Relaxed structures: TaInPI

In a sheet of TaInPI, every I atom was replaced by Cl or Br. Each began in the structure of TaInPI, and the atoms and the in-plane lattice relaxed within its symmetry.

A sheet of TaInPI, unstable to distortion according to a learned potential, relaxed in PBE (VASP):
4
Lattice="3.5278 0 0 -1.7639 3.0551 0 0 0 19.0932" pbc="T T F"
In 0 2.037 6.492
P 0 2.037 9.148
Ta 1.764 1.018 10.591
I 0 2.037 12.599

A sheet of TaInPCl, relaxed in PBE (VASP):
4
Lattice="3.3004 0 0 -1.6502 2.8582 0 0 0 18.8889" pbc="T T F"
In 0 1.905 6.406
P 0 1.905 9.043
Ta 1.65 0.953 10.606
Cl 0 1.905 12.336

A sheet of TaInPBr, relaxed in PBE (VASP):
4
Lattice="3.3764 0 0 -1.6882 2.924 0 0 0 18.9978" pbc="T T F"
In 0 1.949 6.443
P 0 1.949 9.085
Ta 1.688 0.975 10.613
Br 0 1.949 12.48

A sheet of TaInPBr, held on the lattice of TaInPI, relaxed in PBE (VASP):
4
Lattice="3.5275 0 0 -1.7638 3.0549 0 0 0 19.0932" pbc="T T F"
In 0 2.037 6.538
P 0 2.037 9.195
Ta 1.764 1.018 10.639
Br 0 2.037 12.459
